Relaxed structures: Sc4SnC2Se

One point defect at a time was put into Sc4SnC2Se: Sc vacancy (site 2 of 2); Se-on-Sn antisite. The perfect cell has 32 atoms. Its lattice was held, and the atoms relaxed.

A neutral Sc vacancy (site 2 of 2) in Sc4SnC2Se (P-6m2), 32-atom cell, relaxed in r2SCAN:
{"group": "P3m1", "cell": {"a": 6.886, "c": 13.549}, "sites": [["C", "1c", "2/3", "1/3", 0.2682], ["C", "1c", "2/3", "1/3", 0.73], ["C", "3d", 0.167, 0.3339, 0.7283], ["C", "3d", 0.1775, 0.3549, 0.2765], ["Sc", "1a", 0, 0, 0.8154], ["Sc", "1b", "1/3", "2/3", 0.3681], ["Sc", "1b", "1/3", "2/3", 0.6365], ["Sc", "3d", 0.0062, 0.5031, 0.1851], ["Sc", "3d", 0.3258, 0.1629, 0.3548], ["Sc", "3d", 0.3331, 0.1665, 0.6371], ["Sc", "3d", 0.5001, 0.0002, 0.8154], ["Se", "1a", 0, 0, 0.4991], ["Se", "3d", 0.5025, 0.005, 0.5003], ["Sn", "1b", "1/3", "2/3", 0.9992], ["Sn", "3d", 0.3212, 0.1606, 0.0023]]}

A neutral Sc vacancy (site 2 of 2) in Sc4SnC2Se (P-6m2), 32-atom cell, relaxed in PBEsol:
{"group": "P3m1", "cell": {"a": 6.805, "c": 13.487}, "sites": [["C", "1c", "2/3", "1/3", 0.2683], ["C", "1c", "2/3", "1/3", 0.7297], ["C", "3d", 0.1669, 0.3339, 0.7284], ["C", "3d", 0.1775, 0.355, 0.2764], ["Sc", "1a", 0, 0, 0.816], ["Sc", "1b", "1/3", "2/3", 0.368], ["Sc", "1b", "1/3", "2/3", 0.6368], ["Sc", "3d", 0.006, 0.503, 0.1847], ["Sc", "3d", 0.3265, 0.1632, 0.3553], ["Sc", "3d", 0.3331, 0.1665, 0.6375], ["Sc", "3d", 0.5001, 0.0003, 0.8158], ["Se", "1a", 0, 0, 0.499], ["Se", "3d", 0.5028, 0.0056, 0.4996], ["Sn", "1b", "1/3", "2/3", 0.999], ["Sn", "3d", 0.3258, 0.1629, 0.0021]]}

A neutral Se-on-Sn antisite in Sc4SnC2Se (P-6m2), 32-atom cell, relaxed in r2SCAN:
{"group": "P-6m2", "cell": {"a": 6.886, "c": 13.549}, "sites": [["C", "2i", "2/3", "1/3", 0.266], ["C", "6n", 0.1682, 0.3364, 0.2677], ["Sc", "2g", 0, 0, 0.1831], ["Sc", "2h", "1/3", "2/3", 0.3592], ["Sc", "6n", 0.0003, 0.5002, 0.1783], ["Sc", "6n", 0.3348, 0.1674, 0.3596], ["Se", "1b", 0, 0, 0.5], ["Se", "1c", "1/3", "2/3", 0], ["Se", "3k", 0.5002, 0.0005, 0.5], ["Sn", "3j", 0.3012, 0.1506, 0]]}

A neutral Se-on-Sn antisite in Sc4SnC2Se (P-6m2), 32-atom cell, relaxed in PBEsol:
{"group": "P-6m2", "cell": {"a": 6.805, "c": 13.487}, "sites": [["C", "2i", "2/3", "1/3", 0.2667], ["C", "6n", 0.168, 0.336, 0.2678], ["Sc", "2g", 0, 0, 0.183], ["Sc", "2h", "1/3", "2/3", 0.3598], ["Sc", "6n", 0.0004, 0.5002, 0.1792], ["Sc", "6n", 0.3346, 0.1673, 0.36], ["Se", "1b", 0, 0, 0.5], ["Se", "1c", "1/3", "2/3", 0], ["Se", "3k", 0.5002, 0.0003, 0.5], ["Sn", "3j", 0.31, 0.155, 0]]}
